K2CuGaCl6 (Fm-3m)

This crystal was modelled from Rb2AuGaF6 (Fm-3m) by replacing F by Cl, then replacing Rb by K, then replacing Au by Cu.

How was it computed?
We optimised the atoms and lattice with plane-wave PBEsol in GPAW, keeping the symmetry. For comparison we relaxed it with the machine-learned potential SevenNet-0.

Computing times, on virtual CPUs of a shared server
Method | k-points | One run
PBEsol (GPAW) | 5×5×5 | 1.7 min on 2 CPUs
r2SCAN+D3(BJ) (GPAW) | 5×5×5 | 4.2 min on 2 CPUs
SevenNet-0 | n/a | under 1 s on 1 CPU
One run is the wall time to compute the 10-atom cell from scratch, at fixed geometry with those k-points, plus any analysis of its bands, orbitals and charges, which differs between methods.

A machine-learned potential finds that this structure, once disturbed, distorts and gains at least 60 meV per atom. The density of states is a broadened average over interpolated bands, and can be 20% or more from the value at the Fermi level itself. The orbitals' densities at the program's own Fermi level add up to more than the PBEsol density of states. Two such values in three are over 10% too low, and some by half.

Where are the atoms?
The crystal is cubic (Fm-3m). Its primitive cell in JSON:
{"lattice_angstrom": [[0.0, 4.8465, 4.8465], [4.8465, 0.0, 4.8465], [4.8465, 4.8465, 0.0]], "species": ["Cl", "Cl", "Cl", "Cl", "Cl", "Cl", "Ga", "K", "K", "Cu"], "fractional": [[0.2477, 0.2477, 0.7523], [0.2477, 0.7523, 0.7523], [0.7523, 0.7523, 0.2477], [0.2477, 0.7523, 0.2477], [0.7523, 0.2477, 0.7523], [0.7523, 0.2477, 0.2477], [0.0, 0.0, 0.0], [0.25, 0.25, 0.25], [0.75, 0.75, 0.75], [0.5, 0.5, 0.5]]}

What does the calculation predict?
Formation energy (eV/atom): PBEsol gives −1.362, SevenNet-0 gives −1.367
Volume per atom (Å³): PBEsol gives 22.77, SevenNet-0 gives 24.22
Density of states at E_F (states/eV per atom): PBEsol gives 0.09
Highest phonon at Γ (cm⁻¹): PBEsol gives 285, SevenNet-0 gives 279

It has no band gap in PBEsol, and the states at the Fermi level are mainly Cu d.

What is known of its stability?
At 0 K, PBEsol finds it unstable, with imaginary vibration at the zone centre (down to 45i cm⁻¹).